Relaxed structures: In3AlSb4

The amount of Se in In3AlSb4 was varied, by putting it in place of one Sb atom (site 2 of 8) in cells of 48 and 16 atoms. In each cell the atoms and the lattice relaxed.

In3AlSb4 (R3m), relaxed in MS-B86bl (VASP):
{"group": "R3m", "cell": {"a": 4.585, "c": 89.858}, "sites": [["Al", "3a", 0, 0, 0.1254], ["Al", "3a", 0, 0, 0.2494], ["In", "3a", 0, 0, 0.3755], ["In", "3a", 0, 0, 0.4996], ["In", "3a", 0, 0, 0.6237], ["In", "3a", 0, 0, 0.7514], ["In", "3a", 0, 0, 0.8755], ["In", "3a", 0, 0, 0.9996], ["Sb", "3a", 0, 0, 0.0312], ["Sb", "3a", 0, 0, 0.1553], ["Sb", "3a", 0, 0, 0.2794], ["Sb", "3a", 0, 0, 0.4071], ["Sb", "3a", 0, 0, 0.5312], ["Sb", "3a", 0, 0, 0.6553], ["Sb", "3a", 0, 0, 0.7831], ["Sb", "3a", 0, 0, 0.9072]]}

Se substituting for Sb (site 2 of 8) in In3AlSb4 (R3m), 4.17% Se, relaxed in r2SCAN (VASP):
48
Lattice="6.8609 3.9577 0.0021 -6.8639 3.9629 -0.0041 -2.2745 1.3132 29.8092" pbc="T T T"
Sb -6.855 3.958 2.81
Sb -2.295 3.954 2.814
Sb 2.289 3.968 2.816
In -4.577 2.643 3.823
In 0.001 2.64 3.753
In -2.289 6.6 3.751
Se -4.575 2.641 6.627
Sb 0.003 2.635 6.58
Sb -2.284 6.6 6.578
In -2.316 1.337 7.585
In -4.573 5.25 7.581
In 0.028 5.293 7.583
Sb -2.298 1.327 10.421
Sb -4.568 5.256 10.417
Sb 0.025 5.286 10.419
Al 2.294 3.945 11.201
Al -6.866 3.964 11.197
Al -2.272 3.962 11.199
Sb 2.295 3.947 13.869
Sb -6.862 3.962 13.866
Sb -2.274 3.959 13.867
In -4.568 2.638 14.849
In 0.007 2.636 14.869
In -2.283 6.596 14.867
Sb -4.566 2.636 17.68
Sb 0.009 2.634 17.693
Sb -2.279 6.596 17.691
In -2.282 1.317 18.675
In -4.568 5.274 18.672
In 0.01 5.276 18.675
Sb -2.279 1.316 21.521
Sb -4.566 5.276 21.519
Sb 0.008 5.274 21.521
Al -6.855 3.958 22.3
Al -2.28 3.956 22.3
Al 2.295 3.954 22.302
Sb -6.856 3.958 24.981
Sb -2.279 3.955 24.978
Sb 2.296 3.954 24.98
In -4.567 2.637 25.959
In 0.008 2.638 25.962
In -2.283 6.595 25.959
Sb -4.56 2.632 28.799
Sb 0.011 2.639 28.801
Sb -2.283 6.592 28.799
In -9.131 5.272 29.77
In -4.577 5.27 29.773
In 0.009 5.287 29.775

Se substituting for Sb (site 2 of 8) in In3AlSb4 (R3m), 4.17% Se, relaxed in PBEsol (VASP):
48
Lattice="6.8307 3.9397 0.0027 -6.8342 3.9457 -0.0054 -2.2604 1.3051 29.6393" pbc="T T T"
Sb -6.823 3.939 2.792
Sb -2.284 3.934 2.796
Sb 2.281 3.951 2.799
In 0.003 2.627 3.73
In -2.277 6.569 3.727
In -4.556 2.631 3.806
Sb 0.003 2.622 6.541
Sb -2.273 6.571 6.538
Se -4.555 2.63 6.587
In -2.309 1.333 7.538
In -4.553 5.224 7.535
In 0.03 5.271 7.537
Sb -2.288 1.321 10.361
Sb -4.547 5.23 10.357
Sb 0.027 5.263 10.36
Al -6.837 3.947 11.127
Al -2.259 3.945 11.129
Al 2.285 3.924 11.132
Sb -6.831 3.944 13.79
Sb -2.261 3.941 13.791
Sb 2.288 3.927 13.794
In -4.547 2.625 14.762
In 0.009 2.623 14.787
In -2.271 6.566 14.784
Sb -4.543 2.623 17.578
Sb 0.011 2.62 17.595
Sb -2.267 6.566 17.592
In -2.27 1.311 18.568
In -4.545 5.249 18.565
In 0.012 5.252 18.568
Sb -2.266 1.308 21.399
Sb 0.011 5.249 21.399
Sb -4.544 5.251 21.396
Al -6.823 3.939 22.167
Al -2.267 3.937 22.167
Al 2.287 3.935 22.169
Sb -6.825 3.94 24.842
Sb -2.267 3.937 24.839
Sb 2.288 3.935 24.841
In -4.545 2.624 25.811
In 0.009 2.626 25.815
In -2.273 6.565 25.812
Sb -4.534 2.618 28.635
Sb 0.016 2.624 28.639
Sb -2.268 6.559 28.636
In -9.086 5.246 29.6
In -4.552 5.243 29.603
In 0.014 5.26 29.606

Se substituting for Sb (site 2 of 8) in In3AlSb4 (R3m), 4.17% Se, relaxed in MS-B86bl (VASP):
48
Lattice="6.8832 3.9707 0.0015 -6.886 3.9756 -0.003 -2.2854 1.3195 29.9357" pbc="T T T"
Sb -6.86 3.961 2.816
Sb -2.266 3.956 2.819
Sb 2.324 3.956 2.82
In -4.564 2.635 3.802
In 0.032 2.631 3.776
In -2.265 6.603 3.775
Sb -0.002 2.645 6.608
Sb -2.295 6.625 6.606
Se -4.593 2.652 6.652
In -2.321 1.34 7.621
In -4.593 5.284 7.619
In 0.011 5.307 7.62
Sb -2.313 1.335 10.466
Sb -4.591 5.281 10.463
Sb 0.014 5.307 10.464
Al -6.895 3.981 11.252
Al -2.29 3.979 11.256
Al 2.292 3.964 11.257
Sb -6.887 3.976 13.936
Sb -2.289 3.975 13.939
Sb 2.296 3.965 13.94
In -4.588 2.649 14.928
In 0 2.647 14.935
In -2.295 6.623 14.934
Sb -4.56 2.633 17.764
Sb 0.029 2.629 17.767
Sb -2.264 6.607 17.766
In -2.264 1.307 18.758
In -4.557 5.281 18.753
In 0.031 5.277 18.755
Sb -2.299 1.327 21.606
Sb -4.594 5.301 21.603
Sb -0.005 5.298 21.604
Al -6.891 3.979 22.393
Al -2.302 3.977 22.395
Al 2.288 3.976 22.396
Sb -6.902 3.985 25.087
Sb -2.313 3.983 25.087
Sb 2.277 3.983 25.089
In -4.609 2.661 26.07
In -0.021 2.661 26.066
In -2.317 6.634 26.065
Sb -4.586 2.648 28.917
Sb 0.003 2.646 28.915
Sb -2.293 6.621 28.913
In -2.286 1.32 29.897
In -4.591 5.295 29.896
In 0.002 5.299 29.897

Se substituting for Sb (site 2 of 8) in In3AlSb4 (R3m), 12.5% Se, relaxed in r2SCAN (VASP):
16
Lattice="-2.2938 3.9729 0 2.2938 3.9729 0 -2.2938 -1.3243 -29.5246" pbc="T T T"
In 0 2.649 -29.489
Sb 0 2.649 -26.628
In -2.294 1.324 -25.709
Se -2.294 1.324 -23.015
In -2.294 3.973 -22.171
Sb -2.294 3.973 -19.289
Al 0 2.649 -18.504
Sb 0 2.649 -15.834
In -2.294 1.324 -14.849
Sb 0 5.297 -12.016
In -2.294 3.973 -11.042
Sb -2.294 3.973 -8.189
Al 0 2.649 -7.417
Sb 0 2.649 -4.734
In 0 5.297 -3.769
Sb 0 5.297 -0.923

Se substituting for Sb (site 2 of 8) in In3AlSb4 (R3m), 12.5% Se, relaxed in PBEsol (VASP):
16
Lattice="-2.2829 3.9542 0 2.2829 3.9542 0 -2.2829 -1.3181 -29.3422" pbc="T T T"
In 0 2.636 -29.305
Sb 0 2.636 -26.464
In -2.283 1.318 -25.544
Se -2.283 1.318 -22.862
In -2.283 3.954 -22.037
Sb -2.283 3.954 -19.174
Al 0 2.636 -18.4
Sb 0 2.636 -15.736
In -2.283 1.318 -14.758
Sb 0 5.272 -11.942
In -2.283 3.954 -10.974
Sb -2.283 3.954 -8.137
Al 0 2.636 -7.378
Sb 0 2.636 -4.701
In 0 5.272 -3.745
Sb 0 5.272 -0.915

Se substituting for Sb (site 2 of 8) in In3AlSb4 (R3m), 12.5% Se, relaxed in MS-B86bl (VASP):
16
Lattice="-2.2999 3.9836 0 2.2999 3.9836 0 -2.2999 -1.3279 -29.7349" pbc="T T T"
In 0 2.656 -29.706
Sb 0 2.656 -26.847
In -2.3 1.328 -25.947
Se -2.3 1.328 -23.228
In -2.3 3.984 -22.336
Sb -2.3 3.984 -19.429
Al 0 2.656 -18.62
Sb 0 2.656 -15.932
In -2.3 1.328 -14.938
Sb 0 5.311 -12.092
In -2.3 3.984 -11.103
Sb -2.3 3.984 -8.243
Al 0 2.656 -7.446
Sb 0 2.656 -4.747
In 0 5.311 -3.772
Sb 0 5.311 -0.927
